Relaxed structures: TiSeHI

In TiSeHI, every Se atom was replaced by S or Te. Each began in the structure of TiSeHI, and the atoms and the lattice relaxed within its symmetry.

TiSeHI (R3m), relaxed in rVV10 (VASP):
{"group": "R3m", "cell": {"a": 3.562, "c": 21.024}, "sites": [["H", "3a", 0, 0, 0.6622], ["I", "3a", 0, 0, 0.2349], ["Se", "3a", 0, 0, 0.4114], ["Ti", "3a", 0, 0, 0.9995]]}

TiSeHI (R3m), relaxed in r2SCAN+D3(BJ) (our DFT code):
{"group": "R3m", "cell": {"a": 3.507, "c": 20.806}, "sites": [["H", "3a", 0, 0, 0.3378], ["I", "3a", 0, 0, 0.7642], ["Se", "3a", 0, 0, 0.5894], ["Ti", "3a", 0, 0, 0.0004]]}

TiSeHI (R3m), relaxed in LDA (GPAW):
{"group": "R3m", "cell": {"a": 3.449, "c": 20.112}, "sites": [["H", "3a", 0, 0, 0.6628], ["I", "3a", 0, 0, 0.2339], ["Se", "3a", 0, 0, 0.4125], ["Ti", "3a", 0, 0, 0.9988]]}

TiSHI (R3m), relaxed in LDA (CP2K):
{"group": "R3m", "cell": {"a": 3.403, "c": 19.536}, "sites": [["H", "3a", 0, 0, 0.6641], ["I", "3a", 0, 0, 0.2317], ["S", "3a", 0, 0, 0.4102], ["Ti", "3a", 0, 0, 0.0021]]}

TiTeHI (R3m), relaxed in rVV10 (VASP):
{"group": "R3m", "cell": {"a": 3.656, "c": 22.254}, "sites": [["H", "3a", 0, 0, 0.6615], ["I", "3a", 0, 0, 0.2381], ["Te", "3a", 0, 0, 0.4134], ["Ti", "3a", 0, 0, 0.995]]}

TiTeHI (R3m), relaxed in r2SCAN+D3(BJ) (our DFT code):
{"group": "R3m", "cell": {"a": 3.6, "c": 22.066}, "sites": [["H", "3a", 0, 0, 0.3385], ["I", "3a", 0, 0, 0.7609], ["Te", "3a", 0, 0, 0.5876], ["Ti", "3a", 0, 0, 0.0049]]}

TiTeHI (R3m), relaxed in LDA (GPAW):
{"group": "R3m", "cell": {"a": 3.533, "c": 21.331}, "sites": [["H", "3a", 0, 0, 0.6623], ["I", "3a", 0, 0, 0.2373], ["Te", "3a", 0, 0, 0.4142], ["Ti", "3a", 0, 0, 0.9943]]}

TiTeHI (R3m), held on the lattice of TiSeHI, relaxed in HSE06+D3 (VASP):
{"group": "R3m", "cell": {"a": 3.478, "c": 20.923}, "sites": [["H", "3a", 0, 0, 0.3386], ["I", "3a", 0, 0, 0.7647], ["Te", "3a", 0, 0, 0.5834], ["Ti", "3a", 0, 0, 0.0052]]}

TiTeHI (R3m), held on the lattice of TiSeHI, relaxed in rVV10 (VASP):
{"group": "R3m", "cell": {"a": 3.563, "c": 21.02}, "sites": [["H", "3a", 0, 0, 0.6616], ["I", "3a", 0, 0, 0.2339], ["Te", "3a", 0, 0, 0.4179], ["Ti", "3a", 0, 0, 0.9947]]}

TiTeHI (R3m), held on the lattice of TiSeHI, relaxed in r2SCAN+D3(BJ) (our DFT code):
{"group": "R3m", "cell": {"a": 3.508, "c": 20.79}, "sites": [["H", "3a", 0, 0, 0.6615], ["I", "3a", 0, 0, 0.2345], ["Te", "3a", 0, 0, 0.4173], ["Ti", "3a", 0, 0, 0.9947]]}

TiTeHI (R3m), held on the lattice of TiSeHI, relaxed in LDA (CP2K):
{"group": "R3m", "cell": {"a": 3.456, "c": 20.38}, "sites": [["H", "3a", 0, 0, 0.6621], ["I", "3a", 0, 0, 0.2335], ["Te", "3a", 0, 0, 0.4183], ["Ti", "3a", 0, 0, 0.9942]]}
